Relaxed structures: Hf2TiSiC4

Hydrostatic pressure was applied to Hf2TiSiC4. The atoms and the lattice relaxed at each pressure.

Hf2TiSiC4 (P3m1), relaxed in LDA (SIESTA):
{"group": "P3m1", "cell": {"a": 3.37, "c": 10.885}, "sites": [["C", "1a", 0, 0, 0.7683], ["C", "1b", "1/3", "2/3", 0.0013], ["C", "1b", "1/3", "2/3", 0.5003], ["C", "1c", "2/3", "1/3", 0.2284], ["Hf", "1b", "1/3", "2/3", 0.6985], ["Hf", "1c", "2/3", "1/3", 0.4296], ["Si", "1b", "1/3", "2/3", 0.1768], ["Ti", "1a", 0, 0, 0.9488]]}

Hf2TiSiC4 (P3m1), at 2 GPa, relaxed in HSE06 (our DFT code):
{"group": "P3m1", "cell": {"a": 3.393, "c": 10.931}, "sites": [["C", "1a", 0, 0, 0.7692], ["C", "1b", "1/3", "2/3", 0.0016], ["C", "1b", "1/3", "2/3", 0.5007], ["C", "1c", "2/3", "1/3", 0.227], ["Hf", "1b", "1/3", "2/3", 0.7001], ["Hf", "1c", "2/3", "1/3", 0.4289], ["Si", "1b", "1/3", "2/3", 0.1752], ["Ti", "1a", 0, 0, 0.9493]]}

Hf2TiSiC4 (P3m1), at 2 GPa, relaxed in PBEsol (Quantum ESPRESSO):
{"group": "P3m1", "cell": {"a": 3.383, "c": 10.915}, "sites": [["C", "1a", 0, 0, 0.7697], ["C", "1b", "1/3", "2/3", 0.0016], ["C", "1b", "1/3", "2/3", 0.5006], ["C", "1c", "2/3", "1/3", 0.2266], ["Hf", "1b", "1/3", "2/3", 0.6996], ["Hf", "1c", "2/3", "1/3", 0.4287], ["Si", "1b", "1/3", "2/3", 0.1757], ["Ti", "1a", 0, 0, 0.9497]]}

Hf2TiSiC4 (P3m1), at 2 GPa, relaxed in r2SCAN (our DFT code):
{"group": "P3m1", "cell": {"a": 3.39, "c": 10.973}, "sites": [["C", "1a", 0, 0, 0.7682], ["C", "1b", "1/3", "2/3", 0.0032], ["C", "1b", "1/3", "2/3", 0.5002], ["C", "1c", "2/3", "1/3", 0.2278], ["Hf", "1b", "1/3", "2/3", 0.6986], ["Hf", "1c", "2/3", "1/3", 0.4288], ["Si", "1b", "1/3", "2/3", 0.176], ["Ti", "1a", 0, 0, 0.9491]]}

Hf2TiSiC4 (P3m1), at 2 GPa, relaxed in LDA (SIESTA):
{"group": "P3m1", "cell": {"a": 3.358, "c": 10.846}, "sites": [["C", "1a", 0, 0, 0.7685], ["C", "1b", "1/3", "2/3", 0.0013], ["C", "1b", "1/3", "2/3", 0.5003], ["C", "1c", "2/3", "1/3", 0.2281], ["Hf", "1b", "1/3", "2/3", 0.6984], ["Hf", "1c", "2/3", "1/3", 0.4294], ["Si", "1b", "1/3", "2/3", 0.1769], ["Ti", "1a", 0, 0, 0.949]]}

Hf2TiSiC4 (P3m1), at 4 GPa, relaxed in HSE06 (our DFT code):
{"group": "P3m1", "cell": {"a": 3.38, "c": 10.893}, "sites": [["C", "1a", 0, 0, 0.7693], ["C", "1b", "1/3", "2/3", 0.0016], ["C", "1b", "1/3", "2/3", 0.5006], ["C", "1c", "2/3", "1/3", 0.2268], ["Hf", "1b", "1/3", "2/3", 0.7001], ["Hf", "1c", "2/3", "1/3", 0.4287], ["Si", "1b", "1/3", "2/3", 0.1753], ["Ti", "1a", 0, 0, 0.9495]]}

Hf2TiSiC4 (P3m1), at 4 GPa, relaxed in PBEsol (Quantum ESPRESSO):
{"group": "P3m1", "cell": {"a": 3.37, "c": 10.875}, "sites": [["C", "1a", 0, 0, 0.7699], ["C", "1b", "1/3", "2/3", 0.0016], ["C", "1b", "1/3", "2/3", 0.5005], ["C", "1c", "2/3", "1/3", 0.2263], ["Hf", "1b", "1/3", "2/3", 0.6995], ["Hf", "1c", "2/3", "1/3", 0.4284], ["Si", "1b", "1/3", "2/3", 0.1758], ["Ti", "1a", 0, 0, 0.9499]]}

Hf2TiSiC4 (P3m1), at 4 GPa, relaxed in r2SCAN (our DFT code):
{"group": "P3m1", "cell": {"a": 3.377, "c": 10.935}, "sites": [["C", "1a", 0, 0, 0.7684], ["C", "1b", "1/3", "2/3", 0.0033], ["C", "1b", "1/3", "2/3", 0.5002], ["C", "1c", "2/3", "1/3", 0.2276], ["Hf", "1b", "1/3", "2/3", 0.6986], ["Hf", "1c", "2/3", "1/3", 0.4286], ["Si", "1b", "1/3", "2/3", 0.1762], ["Ti", "1a", 0, 0, 0.9493]]}

Hf2TiSiC4 (P3m1), at 4 GPa, relaxed in LDA (SIESTA):
{"group": "P3m1", "cell": {"a": 3.346, "c": 10.809}, "sites": [["C", "1a", 0, 0, 0.7687], ["C", "1b", "1/3", "2/3", 0.0014], ["C", "1b", "1/3", "2/3", 0.5002], ["C", "1c", "2/3", "1/3", 0.2278], ["Hf", "1b", "1/3", "2/3", 0.6984], ["Hf", "1c", "2/3", "1/3", 0.4291], ["Si", "1b", "1/3", "2/3", 0.177], ["Ti", "1a", 0, 0, 0.9493]]}

Hf2TiSiC4 (P3m1), at 8 GPa, relaxed in HSE06 (our DFT code):
{"group": "P3m1", "cell": {"a": 3.357, "c": 10.819}, "sites": [["C", "1a", 0, 0, 0.7697], ["C", "1b", "1/3", "2/3", 0.0018], ["C", "1b", "1/3", "2/3", 0.5005], ["C", "1c", "2/3", "1/3", 0.2263], ["Hf", "1b", "1/3", "2/3", 0.7], ["Hf", "1c", "2/3", "1/3", 0.4282], ["Si", "1b", "1/3", "2/3", 0.1756], ["Ti", "1a", 0, 0, 0.95]]}

Hf2TiSiC4 (P3m1), at 8 GPa, relaxed in PBEsol (Quantum ESPRESSO):
{"group": "P3m1", "cell": {"a": 3.346, "c": 10.798}, "sites": [["C", "1a", 0, 0, 0.7703], ["C", "1b", "1/3", "2/3", 0.0017], ["C", "1b", "1/3", "2/3", 0.5005], ["C", "1c", "2/3", "1/3", 0.2257], ["Hf", "1b", "1/3", "2/3", 0.6995], ["Hf", "1c", "2/3", "1/3", 0.4279], ["Si", "1b", "1/3", "2/3", 0.1761], ["Ti", "1a", 0, 0, 0.9504]]}

Hf2TiSiC4 (P3m1), at 8 GPa, relaxed in r2SCAN (our DFT code):
{"group": "P3m1", "cell": {"a": 3.352, "c": 10.864}, "sites": [["C", "1a", 0, 0, 0.7687], ["C", "1b", "1/3", "2/3", 0.0035], ["C", "1b", "1/3", "2/3", 0.5001], ["C", "1c", "2/3", "1/3", 0.227], ["Hf", "1b", "1/3", "2/3", 0.6984], ["Hf", "1c", "2/3", "1/3", 0.4281], ["Si", "1b", "1/3", "2/3", 0.1765], ["Ti", "1a", 0, 0, 0.9497]]}

Hf2TiSiC4 (P3m1), at 8 GPa, relaxed in LDA (SIESTA):
{"group": "P3m1", "cell": {"a": 3.324, "c": 10.735}, "sites": [["C", "1a", 0, 0, 0.7692], ["C", "1b", "1/3", "2/3", 0.0014], ["C", "1b", "1/3", "2/3", 0.5002], ["C", "1c", "2/3", "1/3", 0.2271], ["Hf", "1b", "1/3", "2/3", 0.6984], ["Hf", "1c", "2/3", "1/3", 0.4286], ["Si", "1b", "1/3", "2/3", 0.1772], ["Ti", "1a", 0, 0, 0.9498]]}
